Relaxed structures: B2Al3P4As

One point defect at a time was put into B2Al3P4As: B-on-Al antisite (site 3 of 3); P vacancy (site 3 of 4). The perfect cell has 40 atoms. Its lattice was held, and the atoms relaxed.

A neutral B-on-Al antisite (site 3 of 3) in B2Al3P4As (R3m), 40-atom cell, relaxed in r2SCAN:
{"group": "R3m", "cell": {"a": 7.272, "c": 45.684}, "sites": [["Al", "3a", 0, 0, 0.0064], ["Al", "3a", 0, 0, 0.5964], ["Al", "9b", 0.0001, 0.5, 0.7993], ["Al", "9b", 0.0029, 0.5014, 0.5991], ["Al", "9b", 0.1685, 0.3371, 0.3372], ["As", "3a", 0, 0, 0.2438], ["As", "9b", 0.1693, 0.3386, 0.575], ["B", "3a", 0, 0, 0.1979], ["B", "3a", 0, 0, 0.4027], ["B", "3a", 0, 0, 0.7987], ["B", "9b", 0.0109, 0.5055, 0.405], ["B", "9b", 0.1674, 0.3349, 0.5291], ["P", "3a", 0, 0, 0.0596], ["P", "3a", 0, 0, 0.4457], ["P", "3a", 0, 0, 0.6485], ["P", "3a", 0, 0, 0.8454], ["P", "9b", 0.0031, 0.5016, 0.6511], ["P", "9b", 0.032, 0.516, 0.4487], ["P", "9b", 0.167, 0.334, 0.1841], ["P", "9b", 0.1686, 0.3371, 0.3897]]}

A neutral B-on-Al antisite (site 3 of 3) in B2Al3P4As (R3m), 40-atom cell, relaxed in PBEsol:
{"group": "R3m", "cell": {"a": 7.224, "c": 45.732}, "sites": [["Al", "3a", 0, 0, 0.0072], ["Al", "3a", 0, 0, 0.5961], ["Al", "9b", 0.0009, 0.5004, 0.7993], ["Al", "9b", 0.0034, 0.5017, 0.5994], ["Al", "9b", 0.1691, 0.3382, 0.3376], ["As", "3a", 0, 0, 0.2434], ["As", "9b", 0.17, 0.3399, 0.5744], ["B", "3a", 0, 0, 0.1976], ["B", "3a", 0, 0, 0.4025], ["B", "3a", 0, 0, 0.7988], ["B", "9b", 0.0112, 0.5056, 0.4051], ["B", "9b", 0.1678, 0.3357, 0.5286], ["P", "3a", 0, 0, 0.0603], ["P", "3a", 0, 0, 0.4454], ["P", "3a", 0, 0, 0.648], ["P", "3a", 0, 0, 0.8451], ["P", "9b", 0.0037, 0.5019, 0.6512], ["P", "9b", 0.0339, 0.517, 0.4487], ["P", "9b", 0.1669, 0.3337, 0.1842], ["P", "9b", 0.1687, 0.3375, 0.39]]}

A neutral B-on-Al antisite (site 3 of 3) in B2Al3P4As (R3m), 40-atom cell, relaxed in r2SCAN+D3(BJ):
{"group": "R3m", "cell": {"a": 7.238, "c": 45.541}, "sites": [["Al", "3a", 0, 0, 0.4036], ["Al", "3a", 0, 0, 0.9935], ["Al", "9b", 0.004, 0.502, 0.9961], ["Al", "9b", 0.1668, 0.3336, 0.534], ["Al", "9b", 0.1681, 0.3363, 0.7341], ["As", "3a", 0, 0, 0.7562], ["As", "9b", 0.0056, 0.5028, 0.7584], ["B", "3a", 0, 0, 0.2012], ["B", "3a", 0, 0, 0.5974], ["B", "3a", 0, 0, 0.8021], ["B", "9b", 0.0017, 0.5009, 0.8043], ["B", "9b", 0.1721, 0.3442, 0.9283], ["P", "3a", 0, 0, 0.1546], ["P", "3a", 0, 0, 0.3516], ["P", "3a", 0, 0, 0.5544], ["P", "3a", 0, 0, 0.9404], ["P", "9b", 0.0006, 0.5003, 0.1492], ["P", "9b", 0.0038, 0.5019, 0.9437], ["P", "9b", 0.1683, 0.3366, 0.6822], ["P", "9b", 0.1827, 0.3655, 0.8846]]}

A neutral P vacancy (site 3 of 4) in B2Al3P4As (R3m), 40-atom cell, spin-polarized, relaxed in r2SCAN:
{"group": "R3m", "cell": {"a": 7.272, "c": 45.684}, "sites": [["Al", "3a", 0, 0, 0.004], ["Al", "3a", 0, 0, 0.5992], ["Al", "3a", 0, 0, 0.7993], ["Al", "9b", 0.1671, 0.3341, 0.3376], ["Al", "9b", 0.1672, 0.3344, 0.9326], ["Al", "9b", 0.1841, 0.3681, 0.1327], ["As", "3a", 0, 0, 0.2429], ["As", "9b", 0.1668, 0.3336, 0.5769], ["B", "3a", 0, 0, 0.1972], ["B", "3a", 0, 0, 0.3963], ["B", "9b", 0.0007, 0.5004, 0.1981], ["B", "9b", 0.1684, 0.3367, 0.7366], ["P", "3a", 0, 0, 0.0561], ["P", "3a", 0, 0, 0.6504], ["P", "3a", 0, 0, 0.8514], ["P", "9b", 0.0032, 0.5016, 0.0562], ["P", "9b", 0.1671, 0.3341, 0.984], ["P", "9b", 0.1678, 0.3356, 0.1846], ["P", "9b", 0.1684, 0.3368, 0.7798]]}

A neutral P vacancy (site 3 of 4) in B2Al3P4As (R3m), 40-atom cell, spin-polarized, relaxed in PBEsol:
{"group": "R3m", "cell": {"a": 7.224, "c": 45.732}, "sites": [["Al", "3a", 0, 0, 0.0998], ["Al", "3a", 0, 0, 0.2994], ["Al", "3a", 0, 0, 0.5043], ["Al", "9b", 0.0019, 0.5009, 0.5049], ["Al", "9b", 0.1675, 0.335, 0.4325], ["Al", "9b", 0.1875, 0.375, 0.6325], ["As", "3a", 0, 0, 0.7419], ["As", "9b", 0.0007, 0.5003, 0.7432], ["B", "3a", 0, 0, 0.6964], ["B", "3a", 0, 0, 0.8944], ["B", "9b", 0.0015, 0.5007, 0.6978], ["B", "9b", 0.1695, 0.3391, 0.2369], ["P", "3a", 0, 0, 0.1512], ["P", "3a", 0, 0, 0.3515], ["P", "3a", 0, 0, 0.5565], ["P", "9b", 0.0037, 0.5018, 0.557], ["P", "9b", 0.167, 0.3341, 0.4839], ["P", "9b", 0.1683, 0.3366, 0.6845], ["P", "9b", 0.1694, 0.3389, 0.2798]]}

A neutral P vacancy (site 3 of 4) in B2Al3P4As (R3m), 40-atom cell, spin-polarized, relaxed in r2SCAN+D3(BJ):
{"group": "R3m", "cell": {"a": 7.238, "c": 45.541}, "sites": [["Al", "3a", 0, 0, 0.496], ["Al", "3a", 0, 0, 0.7006], ["Al", "3a", 0, 0, 0.9007], ["Al", "9b", 0.0007, 0.5004, 0.4956], ["Al", "9b", 0.0013, 0.5007, 0.9007], ["Al", "9b", 0.037, 0.5185, 0.7007], ["As", "3a", 0, 0, 0.2573], ["As", "9b", 0.0003, 0.5002, 0.2565], ["B", "3a", 0, 0, 0.1032], ["B", "3a", 0, 0, 0.303], ["B", "9b", 0.0032, 0.5016, 0.0968], ["B", "9b", 0.1671, 0.3341, 0.6353], ["P", "3a", 0, 0, 0.4439], ["P", "3a", 0, 0, 0.6486], ["P", "3a", 0, 0, 0.8495], ["P", "9b", 0.001, 0.5005, 0.8493], ["P", "9b", 0.0024, 0.5012, 0.6488], ["P", "9b", 0.0039, 0.5019, 0.0535], ["P", "9b", 0.1683, 0.3366, 0.777]]}
